Relaxed structures: TiW

The amount of Hf in TiW was varied, by putting it in place of one Ti atom in cells of 32, 16 and 8 atoms. In each cell the atoms and the lattice relaxed.

TiW (Cmmm), relaxed in LDA (VASP):
{"group": "Cmmm", "cell": {"a": 3.117, "b": 4.509, "c": 4.348}, "sites": [["Ti", "2a", 0, 0, 0], ["W", "2c", 0, 0.5, 0.5]]}

Hf substituting for Ti in TiW (Cmmm), 6.25% Hf, relaxed in LDA (VASP):
{"group": "Immm", "cell": {"a": 8.761, "b": 9.013, "c": 12.482}, "sites": [["Hf", "2a", 0, 0, 0], ["Ti", "2b", 0, 0.5, 0.5], ["Ti", "2c", 0, 0, 0.5], ["Ti", "2d", 0, 0.5, 0], ["Ti", "4i", 0, 0, 0.2511], ["Ti", "4j", 0, 0.5, 0.2511], ["Ti", "8l", 0, 0.2486, 0.3754], ["Ti", "8l", 0, 0.2537, 0.1274], ["W", "8k", 0.25, 0.25, 0.25], ["W", "8m", 0.2461, 0.5, 0.3734], ["W", "8m", 0.2499, 0, 0.3753], ["W", "8n", 0.249, 0.2493, 0.5]]}

Hf substituting for Ti in TiW (Cmmm), 12.5% Hf, relaxed in LDA (VASP):
{"group": "Fmmm", "cell": {"a": 8.794, "b": 9.029, "c": 12.513}, "sites": [["Hf", "4a", 0, 0, 0], ["Ti", "4b", 0, 0, 0.5], ["Ti", "8i", 0, 0, 0.2493], ["Ti", "16m", 0, 0.2468, 0.3732], ["W", "8e", 0.25, 0.25, 0], ["W", "8f", 0.25, 0.25, 0.25], ["W", "16n", 0.246, 0, 0.3737]]}

Hf substituting for Ti in TiW (Cmmm), 25% Hf, relaxed in LDA (VASP):
8
Lattice="-3.1391 0 -4.449 3.1391 0 -4.449 -3.1391 -4.5266 0" pbc="T T T"
Ti -1.57 -2.263 -4.449
Ti 0 0 -4.449
W -3.139 -2.263 -2.225
W 0 -2.263 -2.225
W -1.57 0 -2.225
W 1.57 0 -2.225
Ti -1.57 -2.263 0
Hf 0 0 0
